Relaxed structures: SrY2S3

In SrY2S3, one S atom in 12 (next to 6 Y) was replaced by P or Se. All runs used one cell of 24 atoms, in which the atoms and the lattice relaxed.

SrY2S3 (P-3m1), relaxed in r2SCAN+SOC:
{"group": "P-3m1", "cell": {"a": 4.004, "c": 9.894}, "sites": [["S", "1b", 0, 0, 0.5], ["S", "2d", "1/3", "2/3", 0.8152], ["Sr", "1a", 0, 0, 0], ["Y", "2d", "1/3", "2/3", 0.3497]]}

SrY2S3 (P-3m1), relaxed in HSE06:
{"group": "P-3m1", "cell": {"a": 3.99, "c": 9.871}, "sites": [["S", "1b", 0, 0, 0.5], ["S", "2d", "1/3", "2/3", 0.1849], ["Sr", "1a", 0, 0, 0], ["Y", "2d", "1/3", "2/3", 0.6491]]}

SrY2S3 (P-3m1), relaxed in HSE12s:
{"group": "P-3m1", "cell": {"a": 3.986, "c": 9.866}, "sites": [["S", "1b", 0, 0, 0.5], ["S", "2d", "1/3", "2/3", 0.1851], ["Sr", "1a", 0, 0, 0], ["Y", "2d", "1/3", "2/3", 0.65]]}

P substituting for S (next to 6 Y) in SrY2S3 (P-3m1), 1 in 12, relaxed in r2SCAN:
{"group": "P-3m1", "cell": {"a": 8.023, "c": 9.942}, "sites": [["P", "1b", 0, 0, 0.5], ["S", "2d", "1/3", "2/3", 0.1848], ["S", "3f", 0, 0.5, 0.5], ["S", "6i", 0.1676, 0.3351, 0.8167], ["Sr", "1a", 0, 0, 0], ["Sr", "3e", 0, 0.5, 0], ["Y", "2d", "1/3", "2/3", 0.6513], ["Y", "6i", 0.164, 0.3281, 0.3488]]}

P substituting for S (next to 6 Y) in SrY2S3 (P-3m1), 1 in 12, relaxed in PBEsol:
{"group": "P-3m1", "cell": {"a": 7.916, "c": 9.824}, "sites": [["P", "1b", 0, 0, 0.5], ["S", "2d", "1/3", "2/3", 0.1845], ["S", "3f", 0, 0.5, 0.5], ["S", "6i", 0.1674, 0.3349, 0.8162], ["Sr", "1a", 0, 0, 0], ["Sr", "3e", 0, 0.5, 0], ["Y", "2d", "1/3", "2/3", 0.6525], ["Y", "6i", 0.1649, 0.3299, 0.3473]]}

P substituting for S (next to 6 Y) in SrY2S3 (P-3m1), 1 in 12, relaxed in r2SCAN+SOC:
{"group": "P-3m1", "cell": {"a": 8.022, "c": 9.941}, "sites": [["P", "1b", 0, 0, 0.5], ["S", "2d", "1/3", "2/3", 0.1848], ["S", "3f", 0, 0.5, 0.5], ["S", "6i", 0.1676, 0.3351, 0.8167], ["Sr", "1a", 0, 0, 0], ["Sr", "3e", 0, 0.5, 0], ["Y", "2d", "1/3", "2/3", 0.6512], ["Y", "6i", 0.1641, 0.3282, 0.3489]]}

P substituting for S (next to 6 Y) in SrY2S3 (P-3m1), 1 in 12, relaxed in HSE06:
{"group": "P-3m1", "cell": {"a": 7.996, "c": 9.92}, "sites": [["P", "1b", 0, 0, 0.5], ["S", "2d", "1/3", "2/3", 0.1847], ["S", "3f", 0, 0.5, 0.5], ["S", "6i", 0.1676, 0.3352, 0.8166], ["Sr", "1a", 0, 0, 0], ["Sr", "3e", 0, 0.5, 0], ["Y", "2d", "1/3", "2/3", 0.6497], ["Y", "6i", 0.1642, 0.3284, 0.3502]]}

P substituting for S (next to 6 Y) in SrY2S3 (P-3m1), 1 in 12, relaxed in HSE12s:
{"group": "P-3m1", "cell": {"a": 7.988, "c": 9.913}, "sites": [["P", "1b", 0, 0, 0.5], ["S", "2d", "1/3", "2/3", 0.1849], ["S", "3f", 0, 0.5, 0.5], ["S", "6i", 0.1676, 0.3352, 0.8165], ["Sr", "1a", 0, 0, 0], ["Sr", "3e", 0, 0.5, 0], ["Y", "2d", "1/3", "2/3", 0.6506], ["Y", "6i", 0.1642, 0.3285, 0.3493]]}

Se substituting for S (next to 6 Y) in SrY2S3 (P-3m1), 1 in 12, relaxed in r2SCAN:
{"group": "P-3m1", "cell": {"a": 8.044, "c": 9.916}, "sites": [["S", "2d", "1/3", "2/3", 0.179], ["S", "3f", 0, 0.5, 0.5], ["S", "6i", 0.1667, 0.3334, 0.8145], ["Se", "1b", 0, 0, 0.5], ["Sr", "1a", 0, 0, 0], ["Sr", "3e", 0, 0.5, 0], ["Y", "2d", "1/3", "2/3", 0.6502], ["Y", "6i", 0.1729, 0.3459, 0.346]]}

Se substituting for S (next to 6 Y) in SrY2S3 (P-3m1), 1 in 12, relaxed in PBEsol:
{"group": "P-3m1", "cell": {"a": 7.938, "c": 9.801}, "sites": [["S", "2d", "1/3", "2/3", 0.1792], ["S", "3f", 0, 0.5, 0.5], ["S", "6i", 0.1666, 0.3333, 0.8143], ["Se", "1b", 0, 0, 0.5], ["Sr", "1a", 0, 0, 0], ["Sr", "3e", 0, 0.5, 0], ["Y", "2d", "1/3", "2/3", 0.6517], ["Y", "6i", 0.1725, 0.3449, 0.3447]]}

Se substituting for S (next to 6 Y) in SrY2S3 (P-3m1), 1 in 12, relaxed in r2SCAN+SOC:
{"group": "P-3m1", "cell": {"a": 8.043, "c": 9.917}, "sites": [["S", "2d", "1/3", "2/3", 0.179], ["S", "3f", 0, 0.5, 0.5], ["S", "6i", 0.1667, 0.3334, 0.8145], ["Se", "1b", 0, 0, 0.5], ["Sr", "1a", 0, 0, 0], ["Sr", "3e", 0, 0.5, 0], ["Y", "2d", "1/3", "2/3", 0.6501], ["Y", "6i", 0.173, 0.3459, 0.3461]]}

Se substituting for S (next to 6 Y) in SrY2S3 (P-3m1), 1 in 12, relaxed in HSE06:
{"group": "P-3m1", "cell": {"a": 8.018, "c": 9.889}, "sites": [["S", "2d", "1/3", "2/3", 0.1791], ["S", "3f", 0, 0.5, 0.5], ["S", "6i", 0.1667, 0.3333, 0.8143], ["Se", "1b", 0, 0, 0.5], ["Sr", "1a", 0, 0, 0], ["Sr", "3e", 0, 0.5, 0], ["Y", "2d", "1/3", "2/3", 0.6489], ["Y", "6i", 0.1731, 0.3462, 0.3473]]}

Se substituting for S (next to 6 Y) in SrY2S3 (P-3m1), 1 in 12, relaxed in HSE12s:
{"group": "P-3m1", "cell": {"a": 8.009, "c": 9.886}, "sites": [["S", "2d", "1/3", "2/3", 0.1794], ["S", "3f", 0, 0.5, 0.5], ["S", "6i", 0.1667, 0.3334, 0.8143], ["Se", "1b", 0, 0, 0.5], ["Sr", "1a", 0, 0, 0], ["Sr", "3e", 0, 0.5, 0], ["Y", "2d", "1/3", "2/3", 0.6498], ["Y", "6i", 0.1728, 0.3455, 0.3465]]}
